Relaxed structures: InGa3AlAs5

Films of InGa3AlAs5 with (010) faces were cut to different thicknesses. Each has the bulk's composition, and bare surfaces. Indices refer to the conventional cell of the ordered crystal (Cm). The in-plane lattice was held at the bulk's, and all atoms relaxed.

The (010) surface of InGa3AlAs5 (Cm), 4.1 Å film, relaxed in PBE (GPAW):
20
Lattice="20.651 0 0 -0.0018 5.8392 0 0 0 15.0654" pbc="T T F"
As 3.996 4.198 6.112
As 8.406 4.197 6.137
As 16.516 3.997 6.317
As 12.437 4.192 6.348
As 20.592 4.207 6.328
In 6.195 3.127 7.127
Ga 2.017 3.169 7.191
Al 10.368 3.176 7.218
Ga 14.435 3.111 7.35
Ga 18.606 3.121 7.343
Ga 4.111 0.192 7.716
Ga 8.282 0.201 7.722
Al 0.043 0.257 7.848
Ga 12.344 0.25 7.875
In 16.521 0.207 7.939
As 6.192 1.078 8.749
As 2.112 1.272 8.717
As 10.268 1.287 8.737
As 18.733 1.277 8.929
As 14.323 1.278 8.953

The (010) surface of InGa3AlAs5 (Cm), 6.2 Å film, relaxed in PBE (GPAW):
30
Lattice="20.651 0 0 -0.0018 5.8392 0 0 0 17.1308" pbc="T T F"
As 16.515 4.252 6.152
As 12.419 4.426 6.305
As 20.611 4.428 6.325
As 3.986 4.463 6.265
As 8.42 4.467 6.267
In 6.205 3.11 6.801
Ga 14.444 3.123 6.889
Ga 18.583 3.13 6.903
Ga 1.996 3.161 6.925
Al 10.396 3.177 6.933
As 6.203 1.097 8.565
As 2.047 1.263 8.565
As 10.331 1.304 8.565
As 14.367 1.279 8.565
As 18.675 1.271 8.565
In 16.517 5.521 8.565
Al 0.022 5.586 8.565
Ga 4.068 5.551 8.565
Ga 8.332 5.552 8.565
Ga 12.347 5.587 8.565
Ga 14.444 3.123 10.242
Ga 18.583 3.13 10.228
Ga 1.996 3.161 10.205
Al 10.396 3.177 10.198
In 6.205 3.11 10.33
As 12.419 4.426 10.826
As 20.611 4.428 10.806
As 3.986 4.463 10.866
As 8.42 4.467 10.864
As 16.515 4.252 10.979

The (010) surface of InGa3AlAs5 (Cm), 8.3 Å film, relaxed in PBE (GPAW):
40
Lattice="20.651 0 0 -0.0018 5.8392 0 0 0 19.1962" pbc="T T F"
As 16.513 4.229 6.174
As 3.968 4.456 6.184
As 8.441 4.459 6.202
As 12.428 4.433 6.332
As 20.598 4.434 6.321
In 6.204 3.197 6.858
Ga 1.991 3.218 7.002
Al 10.398 3.236 7.039
Ga 14.443 3.179 7.043
Ga 18.585 3.185 7.042
Ga 4.072 5.676 8.372
Ga 8.32 5.675 8.387
As 6.198 1.169 8.528
In 16.521 5.649 8.453
Al 0.025 5.693 8.466
Ga 12.353 5.703 8.492
As 2.051 1.333 8.6
As 10.324 1.363 8.626
As 18.692 1.349 8.684
As 14.363 1.355 8.701
As 4.037 4.275 10.495
As 8.365 4.268 10.512
As -0.003 4.282 10.57
As 12.375 4.252 10.596
In 6.196 2.729 10.743
Ga 2.028 2.784 10.704
Al 10.352 2.773 10.73
As 16.522 4.088 10.668
Ga 14.398 2.757 10.825
Ga 18.646 2.755 10.809
Al 0.074 0.317 12.157
Ga 4.118 0.26 12.153
Ga 8.261 0.265 12.154
Ga 12.318 0.298 12.194
In 16.53 0.277 12.338
As 2.104 1.513 12.865
As 10.274 1.515 12.875
As 6.188 1.309 13.022
As 14.294 1.537 13.012
As 18.767 1.54 12.994
